Relaxed structures: CoNiAl2

Films of CoNiAl2 with (110) faces were cut to different thicknesses. Each has the bulk's composition, and bare surfaces. The in-plane lattice was held at the bulk's, and all atoms relaxed.

The (110) surface of CoNiAl2 (P4/mmm), 4.1 Å film, spin-polarized, relaxed in PBE:
8
Lattice="5.6877 0 0 0 4.0922 0 0 0 15.0466" pbc="T T F"
Al 1.448 2.046 6.429
Al 4.239 2.046 6.429
Ni 0 0 6.596
Co 2.844 0 6.581
Ni 0 2.046 8.45
Co 2.844 2.046 8.466
Al 1.448 0 8.617
Al 4.239 0 8.617

The (110) surface of CoNiAl2 (P4/mmm), 6.1 Å film, spin-polarized, relaxed in PBE:
12
Lattice="5.6877 0 0 0 4.0922 0 0 0 17.0932" pbc="T T F"
Al 1.45 2.046 6.414
Al 4.238 2.046 6.414
Ni 0 0 6.609
Co 2.844 0 6.589
Al 1.459 0 8.547
Al 4.229 0 8.547
Ni 0 2.046 8.547
Co 2.844 2.046 8.547
Ni 0 0 10.484
Co 2.844 0 10.504
Al 1.45 2.046 10.68
Al 4.238 2.046 10.68

The (110) surface of CoNiAl2 (P4/mmm), 8.2 Å film, spin-polarized, relaxed in PBE:
16
Lattice="5.6877 0 0 0 4.0922 0 0 0 19.1399" pbc="T T F"
Al 1.445 2.046 6.42
Al 4.242 2.046 6.42
Ni 0 0 6.592
Co 2.844 0 6.593
Al 1.452 0 8.536
Al 4.236 0 8.536
Ni 0 2.046 8.579
Co 2.844 2.046 8.584
Ni 0 0 10.56
Co 2.844 0 10.556
Al 1.452 2.046 10.604
Al 4.236 2.046 10.604
Ni 0 2.046 12.547
Co 2.844 2.046 12.547
Al 1.445 0 12.72
Al 4.242 0 12.72

The (110) surface of CoNiAl2 (P4/mmm), 10.2 Å film, spin-polarized, relaxed in PBE:
20
Lattice="5.6877 0 0 0 4.0922 0 0 0 21.1865" pbc="T T F"
Al 1.451 2.046 6.421
Al 4.236 2.046 6.421
Ni 0 0 6.597
Co 2.844 0 6.607
Al 1.45 0 8.546
Al 4.237 0 8.546
Ni 0 2.046 8.564
Co 2.844 2.046 8.6
Ni 0 0 10.593
Co 2.844 0 10.593
Al 1.441 2.046 10.593
Al 4.247 2.046 10.593
Al 1.45 0 12.64
Al 4.237 0 12.64
Ni 0 2.046 12.623
Co 2.844 2.046 12.586
Ni 0 0 14.589
Co 2.844 0 14.58
Al 1.451 2.046 14.765
Al 4.236 2.046 14.765
